Relaxed structures: In2AlP3

In In2AlP3, every P atom was replaced by N, As or Sb. Each began in the structure of In2AlP3, and the atoms and the lattice relaxed within its symmetry.

In2AlAs3 (P3m1), held on the lattice of In2AlP3, relaxed in PBEsol (VASP):
{"group": "P3m1", "cell": {"a": 4.058, "c": 9.95}, "sites": [["Al", "1a", 0, 0, 0.3306], ["As", "1a", 0, 0, 0.5688], ["As", "1b", "1/3", "2/3", 0.2649], ["As", "1c", "2/3", "1/3", 0.9155], ["In", "1b", "1/3", "2/3", 0.0086], ["In", "1c", "2/3", "1/3", 0.6616]]}
